Monoclinic PtRuGeSi from first principles

PtRuGeSi was built from PtNiGeSi (Pm; itself made from PtSi by substitution) by replacing Ni by Ru.

Method
The geometry is from PBEsol (GPAW, 650 eV cutoff) under symmetry constraints. Values from the machine-learned potential SevenNet-l3i5 follow a separate relaxation.

Computing times, on virtual CPUs of a shared server
Method | k-points | One run
PBEsol (GPAW) | 6×10×6 | 2.6 min on 8 CPUs
SevenNet-l3i5 | n/a | under 1 s on 1 CPU
One run is the wall time to compute the 8-atom cell from scratch, at fixed geometry with those k-points, plus any analysis of its bands, orbitals and charges, which differs between methods.

The density of states is a broadened average over interpolated bands, and can be 20% or more from the value at the Fermi level itself. The orbitals' densities at the program's own Fermi level add up to more than the PBEsol density of states. Two such values in three are over 10% too low, and some by half.

Structure
The crystal is monoclinic (Pm). Its primitive cell in extended XYZ format, in Å:
8
Lattice="0 0.0171 5.7291 3.1995 0 0 0 6.3898 -0.029" pbc="T T T"
Si 0 0.485 3.956
Si 1.6 3.538 4.656
Ru 1.6 1.941 2.865
Ru 1.6 1.275 5.662
Ge 1.6 6.071 1.788
Ge 0 2.75 1.074
Pt 0 4.469 2.886
Pt 0 5.116 5.643

Properties
Property | Method and value
Formation energy (eV/atom) | PBEsol gives −0.562, SevenNet-l3i5 gives −0.531
Volume per atom (Å³) | PBEsol gives 14.64, SevenNet-l3i5 gives 15.18
Bulk modulus (GPa) | SevenNet-l3i5 gives 169
Density of states at E_F (states/eV per atom) | PBEsol gives 0.14

It has no band gap in PBEsol, and the states at the Fermi level are mainly Ru d and Pt d.

Stability
At 0 K, SevenNet-l3i5 finds no imaginary vibration in a supercell of 16 atoms.